Crystal record: Mg2CdZn5Se8 (R3m)

This crystal was derived from Mg2CdZn5S8 (R3m; itself made from ZnS by substitution) by replacing S by Se.

How was it computed?
The geometry is from PBE (VASP, 450 eV cutoff) under symmetry constraints. Values from the machine-learned potential PET-OMat-S follow a separate relaxation.

Computing times, on virtual CPUs of a shared server
Method | k-points | One run
PBE (VASP) | 7×7×7 | 3.7 min on 8 CPUs
PET-OMat-S | n/a | under 1 s on 1 CPU
One run is the wall time to compute the 16-atom cell from scratch, at fixed geometry with those k-points, plus any analysis of its bands, orbitals and charges, which differs between methods.

Where are the atoms?
data_Mg2CdZn5Se8
_symmetry_space_group_name_H-M 'R3m'
_symmetry_Int_Tables_number 160
_cell_length_a 4.137
_cell_length_b 4.137
_cell_length_c 81.492
_cell_angle_alpha 90
_cell_angle_beta 90
_cell_angle_gamma 120
loop_
_atom_site_label
_atom_site_fract_x
_atom_site_fract_y
_atom_site_fract_z
Mg1 0 0 0.9982
Mg2 0 0 0.208
Se1 0 0 0.6761
Se2 0 0 0.5525
Se3 0 0 0.7623
Se4 0 0 0.9663
Se5 0 0 0.176
Se6 0 0 0.0555
Se7 0 0 0.2594
Se8 0 0 0.4691
Zn1 0 0 0.7928
Zn2 0 0 0.583
Zn3 0 0 0.2898
Zn4 0 0 0.4996
Zn5 0 0 0.086
Cd1 0 0 0.7088

What is known of its stability?
At 0 K, PET-OMat-S finds no imaginary vibration in a supercell of 64 atoms.

What does the calculation predict?
Property | Method and value
Band gap (eV) | PBE gives 0.96
Formation energy (eV/atom) | PBE gives −0.817, PET-OMat-S gives −0.820
Volume per atom (Å³) | PBE gives 25.16, PET-OMat-S gives 25.20
Bulk modulus (GPa) | PET-OMat-S gives 51
Harmonic-mean electron mass (m_e) | PBE gives 0.104

In PBE the gap is direct; the valence edge is mainly Se p; the conduction edge is mainly Zn s and Se s.